Relaxed structures: AlBNP

Shear strain was applied to AlBNP between [1-100] and [11-20]. The strain is the decrease of the right angle between them, in hundredths of a radian. Indices refer to the conventional cell of the ordered crystal (P-6m2). Only the atoms relaxed in the strained cells.

AlBNP (P-6m2), +1.5% shear strain between [1-100] and [11-20], relaxed in PBE+D3(BJ) (VASP):
{"group": "Pm", "cell": {"a": 3.14, "b": 6.477, "c": 3.161, "beta": 119.35}, "sites": [["Al", "1b", 0.3333, 0.5, 0.669], ["B", "1a", 0, 0, 0.0006], ["N", "1b", 0.6667, 0.5, 0.3323], ["P", "1a", 0.3333, 0, 0.6648]]}

AlBNP (P-6m2), +3% shear strain between [1-100] and [11-20], relaxed in PBE+D3(BJ) (VASP):
{"group": "Pm", "cell": {"a": 3.12, "b": 6.477, "c": 3.161, "beta": 118.71}, "sites": [["Al", "1b", 0.3331, 0.5, 0.6705], ["B", "1a", 0, 0, 0.002], ["N", "1b", 0.6667, 0.5, 0.3305], ["P", "1a", 0.3335, 0, 0.6638]]}

AlBNP (P-6m2), +4.5% shear strain between [1-100] and [11-20], relaxed in PBE+D3(BJ) (VASP):
{"group": "Pm", "cell": {"a": 3.099, "b": 6.477, "c": 3.162, "beta": 118.05}, "sites": [["Al", "1b", 0.3327, 0.5, 0.6721], ["B", "1a", 0.0001, 0, 0.0031], ["N", "1b", 0.6667, 0.5, 0.3288], ["P", "1a", 0.3339, 0, 0.6626]]}
